Crystal record: Tb2Mn3Ge5 (Ibam)

The starting structure is that of Ho2Co3Ge5 (C2/c), with Ho replaced by Tb, and Co replaced by Mn.

Method
VASP relaxed the atoms and the lattice in PBE, with PBE PAW potentials (Mn_pv, Ge_d, Tb_3), a 520 eV cutoff, Gaussian smearing of 0.1 eV and 5×5×5 k-points along the computed cell's own vectors. The spins are collinear and spin–orbit coupling is left out, so no moment has an orbital part. An atom's moment is the part within a sphere round it, so the atoms' moments needn't add up to the cell's. In a test, such moments on V to Ni lay typically 0.2 to 0.4 μB from measured ordered moments. In a test, a search of spin orders like the one below ended with antiparallel spins for three in four known antiferromagnets, and with parallel ones for seven in eight ferromagnets.

Computing times, on virtual CPUs of a shared server
Method | k-points | Work | Runs | Total CPU time
PBE (VASP) | 5×5×5 | 1 cell of 20 atoms, relaxed | 6 | 9.7 h
A total includes any relaxation, mostly from another method's geometry, and further runs for band edges, spin states, other properties or references, whose cells and meshes can differ.

The 4f electrons of Tb are frozen in the core, as in Tb³⁺, so no computed moment includes theirs. By Hund's rules the free ion has 9 μB, from spin and orbit together, and a crystal's field can lower that. The PBE formation energy is against the pure elements, each relaxed by the same method, and has no fitted corrections. In a test on known compounds, such values lay typically 0.05 eV per atom from measured enthalpies, and over 0.18 in one case of ten. It doesn't show whether the crystal is stable against other compounds.

Structure
The crystal is orthorhombic, Ibam (No. 72), with a = 9.752 Å, b = 12.384 Å, c = 5.651 Å. These and the sites are of the conventional cell, and the computed one has 20 atoms.

Element | Site | Position | Spin moment in PBE, without the 4f electrons of Tb (μB)
Mn | 8j | 0.0823, 0.3539, 0 | 1.63
Mn | 4a | 0, 0, 1/4 | −2.10
Ge | 8j | 0.3148, 0.4111, 0 | −0.01
Ge | 8g | 0, 0.2087, 1/4 | −0.03
Ge | 4b | 0, 1/2, 1/4 | −0.06
Tb | 8j | 0.2647, 0.1408, 0 | −0.06

Results
Property | Method and value
Net spin moment of the 20-atom cell, without the 4f electrons of Tb | PBE gives 1.73 μB
Formation energy | PBE gives −0.430 eV/atom
Volume | PBE gives 17.06 Å³ per atom

In PBE the state given has antiparallel spins that don't cancel, and no gap or one of under 0.1 eV. Its spins started with sizes of 4 μB on Mn. The crystal was first relaxed from a start with parallel spins, and two other patterns of signs were then tried at that geometry. The lower lay 26 meV per atom of Mn below the first state, so it was relaxed in its turn and is the one given. The first had parallel spins, with a net moment of 6.79 μB for this cell. An order that wasn't tried may lie lower. The relaxation kept the symmetry of the atoms and their starting spins. Any distortions of under 0.02 Å were then averaged out. The crystal started in the space group C2/c and ended in Ibam. That change may belong to this one state at 0 K, and need not be seen in a sample.